Relaxed structures: GaAl2N3

In GaAl2N3, every Ga atom was replaced by B, Y or In. Each began in the structure of GaAl2N3, and the atoms and the lattice relaxed within its symmetry.

GaAl2N3 (P3m1), relaxed in PBE:
{"group": "P3m1", "cell": {"a": 3.148, "c": 7.712}, "sites": [["Al", "1b", "1/3", "2/3", 0.9976], ["Al", "1c", "2/3", "1/3", 0.6696], ["Ga", "1a", 0, 0, 0.3329], ["N", "1a", 0, 0, 0.0765], ["N", "1b", "1/3", "2/3", 0.7499], ["N", "1c", "2/3", "1/3", 0.4235]]}

BAl2N3 (P3m1), unstable to distortion according to a learned potential, relaxed in PBE:
{"group": "P3m1", "cell": {"a": 2.959, "c": 7.233}, "sites": [["Al", "1b", "1/3", "2/3", 0.0137], ["Al", "1c", "2/3", "1/3", 0.6562], ["B", "1a", 0, 0, 0.3209], ["N", "1a", 0, 0, 0.1103], ["N", "1b", "1/3", "2/3", 0.7545], ["N", "1c", "2/3", "1/3", 0.3945]]}

YAl2N3 (P3m1), unstable to distortion according to a learned potential, relaxed in PBE:
{"group": "P3m1", "cell": {"a": 3.296, "c": 8.321}, "sites": [["Al", "1b", "1/3", "2/3", 0.9803], ["Al", "1c", "2/3", "1/3", 0.6808], ["N", "1a", 0, 0, 0.0523], ["N", "1b", "1/3", "2/3", 0.7505], ["N", "1c", "2/3", "1/3", 0.453], ["Y", "1a", 0, 0, 0.3331]]}

InAl2N3 (P3m1), relaxed in PBE:
{"group": "P3m1", "cell": {"a": 3.254, "c": 8.083}, "sites": [["Al", "1b", "1/3", "2/3", 0.9869], ["Al", "1c", "2/3", "1/3", 0.677], ["In", "1a", 0, 0, 0.3303], ["N", "1a", 0, 0, 0.0585], ["N", "1b", "1/3", "2/3", 0.7516], ["N", "1c", "2/3", "1/3", 0.4457]]}

InAl2N3 (P3m1), held on the lattice of GaAl2N3, relaxed in PBE:
{"group": "P3m1", "cell": {"a": 3.148, "c": 7.712}, "sites": [["Al", "1b", "1/3", "2/3", 0.9881], ["Al", "1c", "2/3", "1/3", 0.6798], ["In", "1a", 0, 0, 0.3286], ["N", "1a", 0, 0, 0.0564], ["N", "1b", "1/3", "2/3", 0.7506], ["N", "1c", "2/3", "1/3", 0.4465]]}
